Relaxed structures: FePtPd2Ni4

One point defect at a time was put into FePtPd2Ni4: Ni vacancy (next to 4 Ni, 4 Pd and 4 Pt); Fe-on-Ni antisite (next to 4 Ni, 4 Pd and 4 Pt); Pd vacancy. The perfect cell has 32 atoms. Its lattice was held, and the atoms relaxed.

A neutral Ni vacancy (next to 4 Ni, 4 Pd and 4 Pt) in FePtPd2Ni4 (P4mm), 32-atom cell, spin-polarized, relaxed in r2SCAN:
{"group": "I4mm", "cell": {"a": 7.442, "c": 14.485}, "sites": [["Fe", "8c", 0.2499, 0.2499, 0.5096], ["Ni", "2a", 0, 0, 0.0084], ["Ni", "2a", 0, 0, 0.2403], ["Ni", "2a", 0, 0, 0.5096], ["Ni", "4b", 0, 0.5, 0.0052], ["Ni", "4b", 0, 0.5, 0.2419], ["Ni", "8d", 0, 0.2556, 0.6205], ["Ni", "8d", 0, 0.2564, 0.1194], ["Pd", "8d", 0, 0.2491, 0.8804], ["Pd", "8d", 0, 0.2501, 0.3813], ["Pt", "8c", 0.2495, 0.2495, 0.7404]]}

A neutral Ni vacancy (next to 4 Ni, 4 Pd and 4 Pt) in FePtPd2Ni4 (P4mm), 32-atom cell, spin-polarized, relaxed in PBEsol:
{"group": "I4mm", "cell": {"a": 7.377, "c": 14.428}, "sites": [["Fe", "8c", 0.2497, 0.2497, 0.5096], ["Ni", "2a", 0, 0, 0.0072], ["Ni", "2a", 0, 0, 0.2413], ["Ni", "2a", 0, 0, 0.5086], ["Ni", "4b", 0, 0.5, 0.0073], ["Ni", "4b", 0, 0.5, 0.2415], ["Ni", "8d", 0, 0.2506, 0.6204], ["Ni", "8d", 0, 0.2513, 0.1194], ["Pd", "8d", 0, 0.2493, 0.88], ["Pd", "8d", 0, 0.2504, 0.3809], ["Pt", "8c", 0.2489, 0.2489, 0.7408]]}

A neutral Fe-on-Ni antisite (next to 4 Ni, 4 Pd and 4 Pt) in FePtPd2Ni4 (P4mm), 32-atom cell, spin-polarized, relaxed in r2SCAN:
{"group": "I4mm", "cell": {"a": 7.442, "c": 14.485}, "sites": [["Fe", "2a", 0, 0, 0.7425], ["Fe", "8c", 0.2499, 0.2499, 0.509], ["Ni", "2a", 0, 0, 0.0088], ["Ni", "2a", 0, 0, 0.241], ["Ni", "2a", 0, 0, 0.5081], ["Ni", "4b", 0, 0.5, 0.0065], ["Ni", "4b", 0, 0.5, 0.2416], ["Ni", "8d", 0, 0.2528, 0.1201], ["Ni", "8d", 0, 0.2542, 0.6188], ["Pd", "8d", 0, 0.2499, 0.3807], ["Pd", "8d", 0, 0.2502, 0.8819], ["Pt", "8c", 0.249, 0.249, 0.7403]]}

A neutral Fe-on-Ni antisite (next to 4 Ni, 4 Pd and 4 Pt) in FePtPd2Ni4 (P4mm), 32-atom cell, spin-polarized, relaxed in PBEsol:
{"group": "I4mm", "cell": {"a": 7.377, "c": 14.428}, "sites": [["Fe", "2a", 0, 0, 0.7415], ["Fe", "8c", 0.25, 0.25, 0.0093], ["Ni", "2a", 0, 0, 0.0078], ["Ni", "2a", 0, 0, 0.2419], ["Ni", "2a", 0, 0, 0.5073], ["Ni", "4b", 0, 0.5, 0.008], ["Ni", "4b", 0, 0.5, 0.2414], ["Ni", "8d", 0, 0.2493, 0.1199], ["Ni", "8d", 0, 0.2502, 0.619], ["Pd", "8d", 0, 0.25, 0.3805], ["Pd", "8d", 0, 0.2503, 0.8812], ["Pt", "8c", 0.2491, 0.2491, 0.7408]]}

A neutral Pd vacancy in FePtPd2Ni4 (P4mm), 32-atom cell, spin-polarized, relaxed in r2SCAN:
{"group": "Imm2", "cell": {"a": 7.442, "b": 7.442, "c": 14.485}, "sites": [["Fe", "4c", 0.2432, 0, 0.5077], ["Fe", "4c", 0.2498, 0, 0.0085], ["Ni", "2a", 0, 0, 0.1186], ["Ni", "2a", 0, 0, 0.6201], ["Ni", "2b", 0, 0.5, 0.1187], ["Ni", "2b", 0, 0.5, 0.6231], ["Ni", "4d", 0, 0.2504, 0.2408], ["Ni", "4d", 0, 0.2508, 0.5087], ["Ni", "4d", 0, 0.2513, 0.7422], ["Ni", "4d", 0, 0.2519, 0.0051], ["Ni", "8e", 0.248, 0.2506, 0.1198], ["Pd", "2a", 0, 0, 0.8808], ["Pd", "2b", 0, 0.5, 0.3829], ["Pd", "2b", 0, 0.5, 0.879], ["Pd", "8e", 0.2365, 0.2381, 0.3812], ["Pt", "4c", 0.2433, 0, 0.2411], ["Pt", "4c", 0.249, 0.5, 0.2419]]}

A neutral Pd vacancy in FePtPd2Ni4 (P4mm), 32-atom cell, spin-polarized, relaxed in PBEsol:
{"group": "Imm2", "cell": {"a": 7.377, "b": 7.377, "c": 14.428}, "sites": [["Fe", "4c", 0.2446, 0, 0.5081], ["Fe", "4c", 0.2495, 0.5, 0.5084], ["Ni", "2a", 0, 0, 0.1183], ["Ni", "2a", 0, 0, 0.6209], ["Ni", "2b", 0, 0.5, 0.118], ["Ni", "2b", 0, 0.5, 0.6219], ["Ni", "4d", 0, 0.2487, 0.5089], ["Ni", "4d", 0, 0.2504, 0.2408], ["Ni", "4d", 0, 0.2511, 0.0052], ["Ni", "4d", 0, 0.2515, 0.7427], ["Ni", "8e", 0.2489, 0.2503, 0.1195], ["Pd", "2a", 0, 0, 0.8808], ["Pd", "2b", 0, 0.5, 0.3824], ["Pd", "2b", 0, 0.5, 0.8789], ["Pd", "8e", 0.2361, 0.2378, 0.3808], ["Pt", "4c", 0.2432, 0, 0.2417], ["Pt", "4c", 0.249, 0.5, 0.2425]]}
